Relaxed structures: ScNbO4

In ScNbO4, one Sc atom in 4 was replaced by Mn, Mo or Ta. All runs used one cell of 24 atoms, in which the atoms and the lattice relaxed.

Mn substituting for Sc in ScNbO4 (P2/c), 1 in 4, spin-polarized, relaxed in HSE06:
24
Lattice="-4.6708 0 -5.015 4.8768 0 -5.0629 4.7738 -5.6787 -0.024" pbc="T T T"
Nb 2.567 -3.857 -8.83
Sc 0.206 -1.018 -8.77
O 3.871 -4.936 -7.927
O 3.571 -2.218 -7.921
O 1.485 -3.446 -7.272
O 1.29 -0.673 -7.057
Mn 4.903 -4.731 -6.323
Nb 2.557 -1.827 -6.293
O -1.033 -0.673 -5.541
O 3.76 -0.643 -5.484
O 3.541 -3.478 -5.4
O -1.227 -3.446 -5.326
O 5.934 -4.936 -4.718
O 1.45 -2.241 -4.726
O 6.234 -2.218 -4.724
O 1.218 -5.033 -4.568
Nb 2.464 -3.875 -3.791
Sc 0.051 -1.018 -3.828
O 3.711 -5.033 -3.015
O 3.479 -2.241 -2.857
O 1.387 -3.478 -2.183
O 1.169 -0.643 -2.098
Sc 4.8 -4.656 -1.284
Nb 2.372 -1.827 -1.289

Mn substituting for Sc in ScNbO4 (P2/c), 1 in 4, spin-polarized, relaxed in PBEsol:
24
Lattice="-4.6773 0 -5.0179 4.8568 0 -5.0409 4.7671 -5.6594 -0.0115" pbc="T T T"
Nb 2.541 -3.857 -8.807
Sc 0.185 -1.013 -8.746
O 3.853 -4.925 -7.894
O 3.552 -2.212 -7.907
O 1.457 -3.426 -7.245
O 1.267 -0.65 -7.036
Mn 4.879 -4.725 -6.298
Nb 2.544 -1.818 -6.274
O -1.043 -0.65 -5.537
O 3.542 -3.475 -5.396
O 3.743 -0.625 -5.446
O -1.233 -3.426 -5.328
O 5.905 -4.925 -4.703
O 1.43 -2.24 -4.707
O 6.207 -2.212 -4.689
O 1.202 -5.03 -4.566
Nb 2.451 -3.866 -3.778
Sc 0.039 -1.013 -3.828
O 3.7 -5.03 -2.99
O 3.472 -2.24 -2.849
O 1.36 -3.475 -2.159
O 1.159 -0.625 -2.11
Sc 4.79 -4.639 -1.269
Nb 2.358 -1.818 -1.281

Mn substituting for Sc in ScNbO4 (P2/c), 1 in 4, spin-polarized, relaxed in r2SCAN:
24
Lattice="-4.6917 0 -5.0344 4.8792 0 -5.0645 4.7854 -5.6862 -0.015" pbc="T T T"
Nb 2.557 -3.875 -8.844
Sc 0.191 -1.023 -8.785
O 3.868 -4.952 -7.933
O 3.571 -2.223 -7.933
O 1.468 -3.445 -7.282
O 1.28 -0.66 -7.072
Mn 4.903 -4.738 -6.327
Nb 2.554 -1.82 -6.301
O -1.045 -0.66 -5.551
O 3.757 -0.631 -5.476
O 3.551 -3.484 -5.409
O -1.234 -3.445 -5.341
O 5.938 -4.952 -4.721
O 1.439 -2.248 -4.732
O 6.234 -2.223 -4.721
O 1.213 -5.051 -4.584
Nb 2.463 -3.89 -3.795
Sc 0.044 -1.023 -3.838
O 3.713 -5.051 -3.005
O 3.487 -2.248 -2.857
O 1.375 -3.484 -2.18
O 1.169 -0.631 -2.113
Sc 4.809 -4.656 -1.277
Nb 2.372 -1.82 -1.288

Mn substituting for Sc in ScNbO4 (P2/c), 1 in 4, spin-polarized, relaxed in r2SCAN+rVV10:
24
Lattice="-4.686 0 -5.0233 4.8696 0 -5.0499 4.7778 -5.6624 -0.0133" pbc="T T T"
Nb 2.55 -3.868 -8.821
Sc 0.187 -1.025 -8.762
O 3.859 -4.938 -7.909
O 3.567 -2.22 -7.91
O 1.46 -3.423 -7.266
O 1.276 -0.648 -7.056
Mn 4.893 -4.718 -6.309
Nb 2.55 -1.807 -6.286
O -1.047 -0.648 -5.536
O 3.746 -0.617 -5.454
O 3.55 -3.465 -5.393
O -1.231 -3.423 -5.325
O 5.926 -4.938 -4.709
O 1.432 -2.246 -4.723
O 6.218 -2.22 -4.708
O 1.212 -5.039 -4.577
Nb 2.458 -3.879 -3.784
Sc 0.043 -1.025 -3.83
O 3.703 -5.039 -2.991
O 3.484 -2.246 -2.845
O 1.365 -3.465 -2.175
O 1.17 -0.617 -2.114
Sc 4.801 -4.63 -1.272
Nb 2.365 -1.807 -1.283

Mo substituting for Sc in ScNbO4 (P2/c), 1 in 4, spin-polarized, relaxed in HSE06:
24
Lattice="-4.7143 0 -5.0993 4.8634 0 -5.0929 4.7888 -5.6952 0.0032" pbc="T T T"
Nb 2.525 -3.86 -8.917
Sc 0.13 -1.01 -8.908
O 3.776 -5.007 -8.126
O 3.55 -2.217 -7.985
O 1.465 -3.454 -7.313
O 1.259 -0.67 -7.156
Mo 4.882 -4.806 -6.367
Nb 2.529 -1.841 -6.363
O -1.072 -0.67 -5.585
O 3.75 -0.666 -5.57
O -1.279 -3.454 -5.427
O 3.525 -3.464 -5.436
O 1.436 -2.229 -4.77
O 6.214 -2.217 -4.749
O 1.196 -5.015 -4.608
O 5.988 -5.007 -4.608
Nb 2.45 -3.87 -3.82
Sc 0.056 -1.01 -3.832
O 3.705 -5.015 -3.033
O 3.465 -2.229 -2.871
O 1.375 -3.464 -2.205
O 1.151 -0.666 -2.071
Sc 4.807 -4.664 -1.271
Nb 2.371 -1.841 -1.278

Mo substituting for Sc in ScNbO4 (P2/c), 1 in 4, spin-polarized, relaxed in PBEsol:
24
Lattice="-4.7163 0 -5.1055 4.8375 0 -5.0732 4.7769 -5.6848 0.0161" pbc="T T T"
Nb 2.495 -3.849 -8.898
Sc 0.104 -0.993 -8.883
O 3.755 -4.985 -8.064
O 3.53 -2.212 -7.988
O 1.435 -3.443 -7.285
O 1.239 -0.648 -7.122
Nb 2.517 -1.845 -6.353
Mo 4.853 -4.809 -6.346
O -1.087 -0.648 -5.601
O 3.734 -0.66 -5.531
O 3.526 -3.484 -5.445
O -1.283 -3.443 -5.438
O 1.423 -2.228 -4.75
O 6.175 -2.212 -4.703
O 1.174 -5.017 -4.602
O 5.95 -4.985 -4.627
Nb 2.434 -3.857 -3.809
Sc 0.047 -0.993 -3.841
O 3.694 -5.017 -3.016
O 3.445 -2.228 -2.868
O 1.342 -3.484 -2.173
O 1.134 -0.66 -2.087
Sc 4.792 -4.67 -1.256
Nb 2.351 -1.845 -1.265

Mo substituting for Sc in ScNbO4 (P2/c), 1 in 4, spin-polarized, relaxed in r2SCAN:
24
Lattice="-4.7319 0 -5.1183 4.8674 0 -5.0988 4.7997 -5.709 0.0097" pbc="T T T"
Nb 2.518 -3.875 -8.935
Sc 0.117 -1.015 -8.93
O 3.776 -5.024 -8.128
O 3.555 -2.225 -8.003
O 1.452 -3.459 -7.326
O 1.252 -0.661 -7.175
Mo 4.884 -4.815 -6.376
Nb 2.527 -1.839 -6.376
O -1.083 -0.661 -5.596
O 3.751 -0.658 -5.569
O -1.283 -3.459 -5.446
O 3.536 -3.475 -5.449
O 1.429 -2.236 -4.778
O 6.214 -2.225 -4.749
O 1.191 -5.037 -4.624
O 5.993 -5.024 -4.624
Nb 2.451 -3.886 -3.827
Sc 0.052 -1.015 -3.841
O 3.71 -5.037 -3.029
O 3.473 -2.236 -2.875
O 1.365 -3.475 -2.204
O 1.15 -0.658 -2.084
Sc 4.817 -4.674 -1.267
Nb 2.374 -1.839 -1.277

Mo substituting for Sc in ScNbO4 (P2/c), 1 in 4, spin-polarized, relaxed in r2SCAN+rVV10:
24
Lattice="-4.723 0 -5.1061 4.8585 0 -5.0869 4.7907 -5.6897 0.0096" pbc="T T T"
Nb 2.514 -3.866 -8.914
Sc 0.116 -1.017 -8.909
O 3.769 -5.014 -8.107
O 3.553 -2.224 -7.982
O 1.446 -3.441 -7.311
O 1.252 -0.652 -7.163
Mo 4.875 -4.794 -6.361
Nb 2.523 -1.829 -6.362
O -1.082 -0.652 -5.579
O 3.742 -0.646 -5.552
O 3.535 -3.457 -5.434
O -1.277 -3.441 -5.431
O 1.422 -2.235 -4.769
O 6.198 -2.224 -4.74
O 1.19 -5.028 -4.617
O 5.982 -5.014 -4.615
Nb 2.446 -3.877 -3.818
Sc 0.053 -1.017 -3.832
O 3.702 -5.028 -3.018
O 3.47 -2.235 -2.866
O 1.357 -3.457 -2.201
O 1.15 -0.646 -2.083
Sc 4.808 -4.654 -1.264
Nb 2.37 -1.829 -1.273

Ta substituting for Sc in ScNbO4 (P2/c), 1 in 4, spin-polarized, relaxed in HSE06:
24
Lattice="-4.7414 0 -5.1707 4.841 0 -5.1182 4.7912 -5.6897 0.0263" pbc="T T T"
Nb 2.483 -3.764 -8.99
Sc 0.063 -0.967 -9.018
O 3.832 -5.047 -8.042
O 3.541 -2.202 -8.007
O 1.421 -3.43 -7.379
O 1.178 -0.657 -7.218
Ta 4.853 -4.71 -6.404
Nb 2.458 -1.811 -6.428
O 3.564 -3.558 -5.608
O -1.053 -0.657 -5.643
O 3.692 -0.689 -5.589
O -1.297 -3.43 -5.482
O 5.875 -5.047 -4.767
O 1.442 -2.248 -4.826
O 6.166 -2.202 -4.802
O 1.12 -5.017 -4.691
Nb 2.433 -3.888 -3.845
Sc 0.061 -0.967 -3.843
O 3.746 -5.017 -3
O 3.424 -2.248 -2.865
O 1.302 -3.558 -2.082
O 1.174 -0.689 -2.101
Sc 4.804 -4.662 -1.26
Nb 2.408 -1.811 -1.262

Ta substituting for Sc in ScNbO4 (P2/c), 1 in 4, spin-polarized, relaxed in PBEsol:
24
Lattice="-4.6823 0 -5.1103 4.8754 0 -5.1452 4.7789 -5.6784 -0.0174" pbc="T T T"
Nb 2.558 -3.753 -8.982
Sc 0.238 -0.963 -8.987
O 3.879 -4.951 -8.131
O 3.561 -2.205 -8.064
O 1.498 -3.466 -7.342
O 1.247 -0.655 -7.145
Ta 4.9 -4.805 -6.427
Nb 2.547 -1.896 -6.349
O -1.005 -0.655 -5.674
O 3.609 -3.578 -5.575
O 3.781 -0.688 -5.598
O -1.257 -3.466 -5.477
O 1.39 -2.185 -4.759
O 6.239 -2.205 -4.79
O 1.214 -4.979 -4.663
O 5.92 -4.951 -4.724
Nb 2.462 -3.767 -3.855
Sc 0.003 -0.963 -3.832
O 3.709 -4.979 -3.047
O 3.534 -2.185 -2.95
O 1.314 -3.578 -2.134
O 1.143 -0.688 -2.111
Nb 2.377 -1.896 -1.361
Sc 4.803 -4.683 -1.299

Ta substituting for Sc in ScNbO4 (P2/c), 1 in 4, spin-polarized, relaxed in r2SCAN:
24
Lattice="-4.759 0 -5.1927 4.8371 0 -5.1199 4.7981 -5.6912 0.0364" pbc="T T T"
Nb 2.467 -3.79 -9.005
Sc 0.05 -0.976 -9.037
O 3.814 -5.017 -8.066
O 3.521 -2.211 -8.039
O 1.407 -3.437 -7.391
O 1.163 -0.65 -7.237
Ta 4.847 -4.737 -6.409
Nb 2.46 -1.816 -6.431
O -1.066 -0.65 -5.654
O 3.558 -3.549 -5.613
O 3.694 -0.676 -5.581
O -1.309 -3.437 -5.499
O 5.88 -5.017 -4.752
O 1.419 -2.247 -4.823
O 6.172 -2.211 -4.779
O 1.127 -5.025 -4.704
Sc 0.047 -0.976 -3.854
Nb 2.428 -3.891 -3.849
O 3.729 -5.025 -2.994
O 3.438 -2.247 -2.875
O 1.299 -3.549 -2.085
O 1.163 -0.676 -2.117
Sc 4.808 -4.67 -1.253
Nb 2.397 -1.816 -1.267

Ta substituting for Sc in ScNbO4 (P2/c), 1 in 4, spin-polarized, relaxed in r2SCAN+rVV10:
24
Lattice="-4.7529 0 -5.1814 4.8246 0 -5.1029 4.7888 -5.6721 0.0392" pbc="T T T"
Nb 2.457 -3.786 -8.979
Sc 0.045 -0.98 -9.012
O 3.797 -5.009 -8.038
O 3.516 -2.212 -8.012
O 1.395 -3.418 -7.372
O 1.158 -0.641 -7.223
Ta 4.834 -4.718 -6.388
Nb 2.452 -1.804 -6.412
O 3.549 -3.528 -5.591
O 3.681 -0.664 -5.557
O -1.068 -0.641 -5.633
O -1.305 -3.418 -5.484
O 1.409 -2.245 -4.809
O 6.151 -2.212 -4.765
O 1.127 -5.015 -4.694
O 5.87 -5.009 -4.739
Nb 2.421 -3.881 -3.837
Sc 0.045 -0.98 -3.844
O 3.716 -5.015 -2.98
O 3.434 -2.245 -2.865
O 1.294 -3.528 -2.083
O 1.161 -0.664 -2.117
Nb 2.39 -1.804 -1.262
Sc 4.798 -4.652 -1.246
